Relaxed structures: ZrN

Films of ZrN with (110) faces were cut to different thicknesses. Each has the bulk's composition, and bare surfaces. The in-plane lattice was held at the bulk's, and all atoms relaxed.

The (110) surface of ZrN (Fm-3m), 4.9 Å film, relaxed in PBE (Quantum ESPRESSO):
6
Lattice="3.2486 0 0 0 4.5942 0 0 0 16.25" pbc="T T F"
Zr 1.624 0 6.628
N 1.624 2.297 6.575
N 0 0 8.125
Zr 0 2.297 8.125
Zr 1.624 0 9.622
N 1.624 2.297 9.675

The (110) surface of ZrN (Fm-3m), 6.5 Å film, relaxed in PBE (Quantum ESPRESSO):
8
Lattice="3.2486 0 0 0 4.5942 0 0 0 17.8751" pbc="T T F"
Zr 1.624 0 6.636
N 1.624 2.297 6.591
N 0 0 8.061
Zr 0 2.297 8.07
Zr 1.624 0 9.805
N 1.624 2.297 9.814
Zr 0 2.297 11.239
N 0 0 11.284

The (110) surface of ZrN (Fm-3m), 8.1 Å film, relaxed in PBE (Quantum ESPRESSO):
10
Lattice="3.2486 0 0 0 4.5942 0 0 0 19.5001" pbc="T T F"
N 1.624 2.297 6.594
Zr 1.624 0 6.655
Zr 0 2.297 8.028
N 0 0 8.084
Zr 1.624 0 9.75
N 1.624 2.297 9.75
N 0 0 11.416
Zr 0 2.297 11.472
Zr 1.624 0 12.845
N 1.624 2.297 12.906

The (110) surface of ZrN (Fm-3m), 9.8 Å film, relaxed in PBE (Quantum ESPRESSO):
12
Lattice="3.2486 0 0 0 4.5942 0 0 0 21.1251" pbc="T T F"
Zr 1.624 0 6.648
N 1.624 2.297 6.587
Zr 0 2.297 8.039
N 0 0 8.098
Zr 1.624 0 9.719
N 1.624 2.297 9.764
N 0 0 11.361
Zr 0 2.297 11.407
N 1.624 2.297 13.027
Zr 1.624 0 13.086
N 0 0 14.538
Zr 0 2.297 14.477
